Relaxed structures: AlAs

Films of AlAs with (110) faces were cut to different thicknesses. Each has the bulk's composition, and bare surfaces. The in-plane lattice was held at the bulk's, and all atoms relaxed.

The (110) surface of AlAs (F-43m), 6.0 Å film, relaxed in PBEsol (GPAW):
6
Lattice="5.6849 0 0 0 4.0198 0 0 0 17.0172" pbc="T T F"
As 4.287 0 6.271
Al 3.069 2.01 6.907
Al 5.407 0 8.509
As 1.2 2.01 8.509
Al 3.069 2.01 10.111
As 4.287 0 10.746

The (110) surface of AlAs (F-43m), 10.0 Å film, relaxed in PBEsol (GPAW):
10
Lattice="5.6849 0 0 0 4.0198 0 0 0 21.0344" pbc="T T F"
As 4.33 0 6.274
Al 3.172 2.01 6.999
Al 5.533 0 8.428
As 1.278 2.01 8.513
As 4.178 0 10.517
Al 2.725 2.01 10.517
As 1.278 2.01 12.522
Al 5.533 0 12.606
Al 3.172 2.01 14.036
As 4.33 0 14.76

The (110) surface of AlAs (F-43m), 14.1 Å film, relaxed in PBEsol (GPAW):
14
Lattice="5.6849 0 0 0 4.0198 0 0 0 25.0517" pbc="T T F"
As 4.357 0 6.266
Al 3.202 2.01 6.998
Al 5.572 0 8.412
As 1.314 2.01 8.524
As 4.2 0 10.49
Al 2.763 2.01 10.533
Al 5.593 0 12.526
As 1.332 2.01 12.526
Al 2.763 2.01 14.518
As 4.2 0 14.562
As 1.314 2.01 16.527
Al 5.572 0 16.64
Al 3.202 2.01 18.053
As 4.357 0 18.786

The (110) surface of AlAs (F-43m), 18.1 Å film, relaxed in PBEsol (GPAW):
18
Lattice="5.6849 0 0 0 4.0198 0 0 0 29.0689" pbc="T T F"
As 4.373 0 6.263
Al 3.219 2.01 6.999
Al 5.59 0 8.407
As 1.332 2.01 8.526
As 4.216 0 10.484
Al 2.779 2.01 10.537
Al 5.617 0 12.512
As 1.354 2.01 12.536
As 4.206 0 14.534
Al 2.785 2.01 14.534
As 1.354 2.01 16.533
Al 5.617 0 16.557
Al 2.779 2.01 18.531
As 4.216 0 18.585
As 1.332 2.01 20.543
Al 5.59 0 20.661
Al 3.219 2.01 22.07
As 4.373 0 22.806
